Relaxed structures: SiO2

The crystal structure of SiO2 was changed from C2221 to P3221, fluorite or P41212. The composition was held, and the atoms and the lattice relaxed within each structure's symmetry.

SiO2 (C2221), relaxed in LDA (VASP):
{"group": "C222_1", "cell": {"a": 4.913, "b": 8.847, "c": 8.146}, "sites": [["O", "4a", 0.198, 0.5, 0.5], ["O", "4b", 0, 0.3457, 0.25], ["O", "8c", 0.1479, 0.2794, 0.9473], ["Si", "8c", 0.0988, 0.3362, 0.4372]]}

SiO2 (P3221), relaxed in LDA (VASP):
{"group": "P3_221", "cell": {"a": 4.878, "c": 5.381}, "sites": [["O", "6c", 0.1344, 0.7232, 0.5549], ["Si", "3a", 0, 0.4642, "1/3"]]}

SiO2 (Fm-3m), unstable to distortion according to a learned potential, relaxed in LDA (VASP):
{"group": "Fm-3m", "cell": {"a": 4.519}, "sites": [["O", "8c", 0.25, 0.25, 0.25], ["Si", "4a", 0, 0, 0]]}

SiO2 (P41212), relaxed in LDA (VASP):
{"group": "P4_12_12", "cell": {"a": 4.957, "c": 6.885}, "sites": [["O", "8b", 0.1142, 0.2371, 0.8164], ["Si", "4a", 0.195, 0.805, 0.25]]}
